Crystal record: Zr3Mn2Pd (P4/mmm)

This crystal was built from Hf3Mn2Pd (P4/mmm) by replacing Hf by Zr.

We optimised the atoms and lattice with plane-wave r2SCAN in VASP, keeping the symmetry. We then ran the hybrid HSE06 (VASP) on the result. For comparison we relaxed it with PBEsol (Quantum ESPRESSO) and the machine-learned potential MACE-MPA-0.

Computing times, on virtual CPUs of a shared AMD EPYC server
Method | k-points | One run
r2SCAN (VASP) | 12×12×4 | not given
r2SCAN (GPAW) | 12×12×4 | 5.5 min on 8 CPUs
PBEsol (Quantum ESPRESSO) | 12×12×4 | not given
LAK (VASP) | 12×12×4 | not given
HSE06 (VASP) | 10×10×4 | not given
MACE-MPA-0 | n/a | under 1 s on 1 CPU
One run is the wall time to compute the 6-atom cell from scratch, at fixed geometry with those k-points, plus any analysis of its bands, orbitals and charges, which differs between methods. HSE06 (VASP) takes its exact exchange from every second k-point along each axis.

The properties listed below are for a state with no moment on Mn. The formation energy's elemental references include antiferromagnetic fcc Mn. HSE06 tends to make a metal's bands too wide and its moments too large, so a GGA is often nearer to measurement. The density of states is a broadened average over interpolated bands, and can be 20% or more from the value at the Fermi level itself. A review of the runs doubts the density of states, as the average over energy may be far from the value at the Fermi level itself, and can even change the other way.

Property | Method and value
Formation energy (eV/atom) | r2SCAN gives −0.195, PBEsol gives −0.304, MACE-MPA-0 gives −0.301
Volume per atom (Å³) | r2SCAN gives 16.87, PBEsol gives 16.34, MACE-MPA-0 gives 17.21
Bulk modulus (GPa) | MACE-MPA-0 gives 118
Density of states at E_F (states/eV per atom) | r2SCAN gives 0.36, HSE06 gives 0.20, PBEsol gives 0.57

It has no band gap in r2SCAN, and the states at the Fermi level are mainly Mn d and Zr d. It has none in HSE06 either.

At 0 K, MACE-MPA-0 finds no imaginary vibration in a supercell of 24 atoms.

The crystal is tetragonal (P4/mmm). Its primitive cell in extended XYZ format, in Å:
6
Lattice="0 -2.282 2.282 0 2.282 2.282 -9.7207 0 0" pbc="T T T"
Mn -1.644 0 2.282
Mn -8.077 0 2.282
Pd -4.86 0 2.282
Zr 0 0 0
Zr -3.089 0 0
Zr -6.632 0 0